Relaxed structures: InGaSe2

One point defect at a time was put into a sheet of InGaSe2: Ga vacancy; In-on-Ga antisite; In vacancy. The perfect cell has 32 atoms. Its lattice was held, and the atoms relaxed.

A sheet of InGaSe2, relaxed in PBE (GPAW):
32
Lattice="7.8591 6.8345 0 -7.8591 6.8345 0 0 0 18.1334" pbc="T T F"
Se -3.93 4.613 6.489
Se 0 4.613 6.489
Se 3.93 4.613 6.489
Se -5.894 7.918 6.524
Se -1.965 7.918 6.524
Se 1.965 7.918 6.524
Se 5.894 7.918 6.524
Se 0 11.448 6.489
Ga -3.93 6.815 7.644
Ga 0 6.815 7.644
Ga 3.93 6.815 7.644
Ga 0 13.649 7.644
In -1.965 3.427 7.843
In 1.965 3.427 7.843
In -1.965 10.262 7.843
In 1.965 10.262 7.843
In 0 0.01 10.29
In -3.93 6.845 10.29
In 0 6.845 10.29
In 3.93 6.845 10.29
Ga -1.965 3.398 10.489
Ga 1.965 3.398 10.489
Ga -1.965 10.232 10.489
Ga 1.965 10.232 10.489
Se -3.93 4.501 11.61
Se 0 4.501 11.61
Se 3.93 4.501 11.61
Se -5.894 8.03 11.644
Se -1.965 8.03 11.644
Se 1.965 8.03 11.644
Se 5.894 8.03 11.644
Se 0 11.335 11.61

A neutral Ga vacancy in a sheet of InGaSe2, 32-atom cell, spin-polarized, relaxed in PBE (GPAW):
31
Lattice="7.8591 6.8345 0 -7.8591 6.8345 0 0 0 18.1334" pbc="T T F"
Se -3.899 4.644 6.496
Se 3.899 4.644 6.496
Se 0 11.496 6.487
Se -5.902 7.94 6.559
Se 5.902 7.94 6.559
Se -1.817 7.84 6.999
Se 1.817 7.84 6.999
Se 0 4.877 7.103
Ga 0 -0.001 7.683
Ga -3.961 6.825 7.702
Ga 3.961 6.825 7.702
In -1.984 10.34 7.836
In 1.984 10.34 7.836
In -2.017 3.405 7.918
In 2.017 3.405 7.918
In 0 6.871 9.084
In -3.988 6.793 10.344
In 3.988 6.793 10.344
In 0 13.661 10.349
Ga -1.955 10.231 10.475
Ga 1.955 10.231 10.475
Ga -1.974 3.378 10.571
Ga 1.974 3.378 10.571
Se 0 4.723 11.246
Se -1.713 7.864 11.152
Se 1.713 7.864 11.152
Se 0 11.307 11.641
Se -3.962 4.446 11.673
Se 3.962 4.446 11.673
Se -5.904 8.019 11.732
Se 5.904 8.019 11.732

A neutral In-on-Ga antisite in a sheet of InGaSe2, 32-atom cell, relaxed in PBE (GPAW):
32
Lattice="7.8591 6.8345 0 -7.8591 6.8345 0 0 0 18.1334" pbc="T T F"
Se 0 4.486 6.391
Se -2.08 7.991 6.43
Se 2.08 7.991 6.43
Se -3.911 4.626 6.506
Se 3.911 4.626 6.506
Se -5.909 7.896 6.526
Se 5.909 7.896 6.526
Se 0 11.432 6.503
Ga -3.935 6.834 7.638
In 0 6.824 7.629
Ga 3.935 6.834 7.638
Ga 0 13.634 7.654
In -1.948 3.406 7.836
In 1.948 3.406 7.836
In -1.985 10.264 7.844
In 1.985 10.264 7.844
In 0 0.006 10.295
In -3.918 6.857 10.286
In 3.918 6.857 10.286
In 0 6.85 10.423
Ga -1.955 3.396 10.487
Ga 1.955 3.396 10.487
Ga -1.967 10.226 10.494
Ga 1.967 10.226 10.494
Se -3.922 4.507 11.596
Se 3.922 4.507 11.596
Se -5.892 8.028 11.643
Se 5.892 8.028 11.643
Se 0 11.33 11.61
Se 0 4.471 11.656
Se -1.995 8.05 11.701
Se 1.995 8.05 11.701

A neutral In vacancy in a sheet of InGaSe2, 32-atom cell, spin-polarized, relaxed in PBE (GPAW):
31
Lattice="7.8591 6.8345 0 -7.8591 6.8345 0 0 0 18.1334" pbc="T T F"
Se -3.92 4.595 6.491
Se 0 4.643 6.481
Se 3.92 4.595 6.491
Se -1.974 7.918 6.544
Se 1.974 7.918 6.544
Se -5.811 7.986 6.517
Se 5.811 7.986 6.517
Se 0 11.303 6.472
Ga 0 13.642 6.866
Ga -3.879 6.755 7.717
Ga 0 6.836 7.677
Ga 3.879 6.755 7.717
In -1.929 3.519 7.929
In 1.929 3.519 7.929
In -2.043 10.231 7.943
In 2.043 10.231 7.943
In 0 6.852 10.33
In -4.063 6.86 10.361
In 4.063 6.86 10.361
Ga -1.953 3.369 10.579
Ga 1.953 3.369 10.579
Ga -1.896 10.252 10.592
Ga 1.896 10.252 10.592
Se -6.146 7.972 11.489
Se 6.146 7.972 11.489
Se 0 11.448 11.515
Se -3.945 4.496 11.634
Se 0 4.533 11.65
Se 3.945 4.496 11.634
Se -2.01 8.008 11.648
Se 2.01 8.008 11.648
